Crystal record: W4Fe5Ge (P4/mmm)

This crystal was derived from V4Fe5Ga (P4/mmm) by replacing Ga by Ge, then replacing V by W.

How was it computed?
We optimised the atoms and lattice with plane-wave r2SCAN in VASP, keeping the symmetry. We then ran TPSS (VASP) on the result. For comparison we relaxed it with PBEsol (VASP).

Computing times, on virtual CPUs of a shared Intel Xeon server
Method | k-points | One run
r2SCAN (VASP) | 12×12×3 | not given
PBEsol (VASP) | 12×12×3 | not given
MS-B86bl (VASP) | 12×12×3 | not given
TPSS (VASP) | 12×12×3 | not given
PBEsol+DMFT (w2dynamics) | 12×12×2 | 20 min on 8 CPUs
One run is the wall time to compute the 10-atom cell from scratch, at fixed geometry with those k-points, plus any analysis of its bands, orbitals and charges, which differs between methods. DMFT's k-points and times are for primitive cells, which can have fewer atoms, and one run covers its bands and all the iterations of its loop.

r2SCAN tends to overstate a metal's moments. Optical values are for the mean permittivity over polarisations, from direct transitions, broadened by 0.1 eV or more, and lack excitons, local fields and phonons. They have a k-mesh of their own (16×16×4), which can leave them a few per cent off. Free electrons have Gaussian fillings of 0.2 eV here, and an assumed damping of 0.1 eV. In tests on known metals, the reflectance of orange or red light was typically 5 points off, but up to 30 in coloured ones such as copper and gold. The spins were started parallel, and another order may lie lower.

Where are the atoms?
The crystal is tetragonal (P4/mmm). Its primitive cell in POSCAR format:
W4Fe5Ge
1.0
3.0191 0 0
0 3.0191 0
0 0 14.6469
W Fe Ge
4 5 1
Direct
0 0 0.1032
0 0 0.8968
0 0 0.3077
0 0 0.6923
0.5 0.5 0
0.5 0.5 0.2031
0.5 0.5 0.7969
0.5 0.5 0.4033
0.5 0.5 0.5967
0 0 0.5

What does the calculation predict?
Property | r2SCAN | PBEsol | TPSS
Formation energy (eV/atom) | 0.224 | 0.082 | n/a
Spin moment per atom (μB) | 0.86 | 0.69 | 0.78
Volume per atom (Å³) | 13.35 | 12.86 | n/a
Reflectance at 589 nm (%) | 52.5 | 58.8 | n/a
Refractive index at 589 nm | 3.76 | 3.81 | n/a

It has no band gap in r2SCAN, and the states at the Fermi level are mainly Fe d and W d. In GPAW, PBEsol gives a refractive index at 589 nm of 3.46 (while in VASP it gives 3.81). LDA in the program GPAW has no result, as it didn't converge within the allowed steps. The machine-learned potential MACE-MPA-0 has no result, as it relaxes the crystal to another structure. Dynamical mean-field theory (PBEsol+DMFT in w2dynamics; U = 6.6 eV and J = 0.82 eV on Fe d) describes the paramagnet at 600 K. Such results depend on U and J. The paramagnet is a bad metal, in which d electrons of Fe scatter too strongly to form quasiparticles, so it has no mass enhancement. It has unscreened d moments of up to 1.6 μB.

What is known of its stability?
In r2SCAN it is unstable against its elements.